Computed properties of HfTiW2Si4 (Pmmm)

This crystal was modelled from HfTiV2Si4 (Pmm2; itself made from TiSi by substitution) by replacing V by W.

Our DFT code relaxed the cell in r2SCAN, with our DFT code's soft PAW datasets, plane waves to 500 eV, Gaussian smearing of 0.1 eV. That geometry also served for RPA@r2SCAN (VASP). A copy was also relaxed with the hybrid HSE06 (our DFT code) and PBEsol (our DFT code).

Computing times, on virtual CPUs of a shared AMD EPYC server
Method | k-points | One run
r2SCAN (our DFT code) | 11×5×9 | 76 s on 1 CPU
r2SCAN (VASP) | 11×5×9 | not given
PBEsol (our DFT code) | 11×5×9 | 45 s on 1 CPU
rMS-RPBEl (VASP) | 11×5×9 | not given
r2SCAN+SOC (our DFT code) | 11×5×9 | 89 s on 2 CPUs
HSE06 (our DFT code) | 9×4×7 | 91 s on 4 CPUs
RPA@r2SCAN (VASP) | n/a | not given
PBEsol+DMFT (w2dynamics) | 10×8×4 | not given
One run is the wall time to compute the 8-atom cell from scratch, at fixed geometry with those k-points, plus any analysis of its bands, orbitals and charges, which differs between methods. The RPA's time for a cell covers about twenty starts of its program, on the primitive cell and several k-meshes, which count as one run. DMFT's k-points and times are for primitive cells, which can have fewer atoms, and one run covers its bands and all the iterations of its loop.

A machine-learned potential finds that this structure, once disturbed, distorts and gains at least 69 meV per atom. The RPA's numerical error is about 5 meV per atom in a crystal with a clear gap and 15 in one without, or at times three times that, so it doesn't resolve smaller differences. HSE06 tends to make a metal's bands too wide and its moments too large, so a GGA is often nearer to measurement. The density of states is a broadened average over interpolated bands, and can be 20% or more from the value at the Fermi level itself.

The crystal is orthorhombic (Pmmm). Its primitive cell in fractional coordinates:
a, b, c = 3.38, 7.842, 4.516 Å; α, β, γ = 90°, 90°, 90°
Si 0 0.7616 0.5508
Si 0 0.2384 0.5508
Si 0.5 0.2472 0.0508
Si 0.5 0.7528 0.0508
Ti 0.5 0 0.5508
W 0 0.5 0.0508
W 0 0 0.0508
Hf 0.5 0.5 0.5508

Formation energy (eV/atom): r2SCAN gives −0.141, HSE06 gives −0.160, PBEsol gives −0.251, RPA@r2SCAN gives −0.097
Volume per atom (Å³): r2SCAN gives 14.96, HSE06 gives 14.93, PBEsol gives 14.80
Density of states at E_F (states/eV per atom): r2SCAN gives 0.50, HSE06 gives 0.39, PBEsol gives 0.52

It has no band gap in r2SCAN. It has none in HSE06 either. Dynamical mean-field theory (PBEsol+DMFT in w2dynamics; U = 3.7 eV and J = 0.57 eV on Ti d) describes the paramagnet at 600 K. Such results depend on U and J. The paramagnet is a Fermi liquid. It has a mass enhancement of 1.0 and no large unscreened d moment.

At 0 K, PBEsol finds a vibration that is very soft or unstable.